Relaxed structures: Mg4AuCu2Ga

In Mg4AuCu2Ga, a fraction x of the Ga atoms was replaced by Al. Every composition used one cell of 16 atoms with 2 of these sites, and the atoms and the lattice relaxed.

Mg4AuCu2Ga (C2/m), relaxed in PBEsol:
{"group": "C2/m", "cell": {"a": 7.845, "b": 4.522, "c": 7.834, "beta": 109.53}, "sites": [["Au", "2a", 0, 0, 0], ["Cu", "4i", 0.2484, 0, 0.7453], ["Ga", "2d", 0, 0.5, 0.5], ["Mg", "4i", 0.1233, 0, 0.3698], ["Mg", "4i", 0.1268, 0.5, 0.88]]}

Mg8Au2Cu4AlGa (P2/m), unstable to distortion according to a learned potential, relaxed in HSE06:
{"group": "P2/m", "cell": {"a": 7.954, "b": 4.567, "c": 7.959, "beta": 109.68}, "sites": [["Al", "1e", 0.5, 0.5, 0], ["Au", "1a", 0, 0, 0], ["Au", "1f", 0, 0.5, 0.5], ["Cu", "2m", 0.2645, 0, 0.7619], ["Cu", "2n", 0.2575, 0.5, 0.2472], ["Ga", "1g", 0.5, 0, 0.5], ["Mg", "2m", 0.1179, 0, 0.3737], ["Mg", "2m", 0.3657, 0, 0.126], ["Mg", "2n", 0.1158, 0.5, 0.8708], ["Mg", "2n", 0.3662, 0.5, 0.619]]}

Mg8Au2Cu4AlGa (P2/m), unstable to distortion according to a learned potential, relaxed in HISS:
{"group": "P2/m", "cell": {"a": 7.951, "b": 4.562, "c": 7.955, "beta": 109.7}, "sites": [["Al", "1e", 0.5, 0.5, 0], ["Au", "1a", 0, 0, 0], ["Au", "1f", 0, 0.5, 0.5], ["Cu", "2m", 0.2636, 0, 0.7615], ["Cu", "2n", 0.2563, 0.5, 0.2466], ["Ga", "1g", 0.5, 0, 0.5], ["Mg", "2m", 0.1185, 0, 0.3739], ["Mg", "2m", 0.3661, 0, 0.1263], ["Mg", "2n", 0.1161, 0.5, 0.8708], ["Mg", "2n", 0.3666, 0.5, 0.6189]]}

Mg4AuCu2Al (C2/m), relaxed in HSE06 (doubtful: the k-mesh, or the interpolation on it, may be too coarse):
{"group": "C2/m", "cell": {"a": 8.058, "b": 4.522, "c": 8.053, "beta": 111.23}, "sites": [["Al", "2d", 0, 0.5, 0.5], ["Au", "2a", 0, 0, 0], ["Cu", "4i", 0.237, 0, 0.7316], ["Mg", "4i", 0.1239, 0, 0.3629], ["Mg", "4i", 0.1271, 0.5, 0.8853]]}
